Relaxed structures: Pd2In3

Superlattices of Pd2In3 and Au2In3 were built with (11-20) interfaces. Each has n planes of Pd and then n of Au, and n was varied. Each stands free: its atoms and lattice relaxed, so the two kinds of layer share one in-plane lattice. The two pure crystals are given unstrained, in the same structure.

Pd2In3 (P-3m1), relaxed in r2SCAN (VASP):
{"group": "P-3m1", "cell": {"a": 4.557, "c": 5.572}, "sites": [["In", "1a", 0, 0, 0], ["In", "2d", "1/3", "2/3", 0.6445], ["Pd", "2d", "1/3", "2/3", 0.1498]]}

PdAuIn3 (P2/m), 1 + 1 superlattice, relaxed in PBEsol (VASP):
{"group": "P2/m", "cell": {"a": 5.586, "b": 4.596, "c": 8.087, "beta": 90.79}, "sites": [["Au", "2m", 0.1818, 0, 0.3305], ["In", "1a", 0, 0, 0], ["In", "1f", 0, 0.5, 0.5], ["In", "2m", 0.3331, 0, 0.6743], ["In", "2n", 0.3616, 0.5, 0.1565], ["Pd", "2n", 0.144, 0.5, 0.8318]]}

PdAuIn3 (P2/c), 2 + 2 superlattice, relaxed in PBEsol (VASP):
{"group": "P2/c", "cell": {"a": 5.582, "b": 9.249, "c": 8.055, "beta": 90.46}, "sites": [["Au", "4g", 0.1734, 0.3747, 0.5856], ["In", "2e", 0, 0.1182, 0.75], ["In", "2e", 0, 0.3689, 0.25], ["In", "4g", 0.3428, 0.3658, 0.9238], ["In", "4g", 0.3542, 0.1158, 0.4096], ["Pd", "4g", 0.1498, 0.1256, 0.0798]]}

Au2In3 (P-3m1), relaxed in PBEsol (VASP):
{"group": "P-3m1", "cell": {"a": 4.58, "c": 6.211}, "sites": [["Au", "2d", "1/3", "2/3", 0.2001], ["In", "1a", 0, 0, 0], ["In", "2d", "1/3", "2/3", 0.661]]}
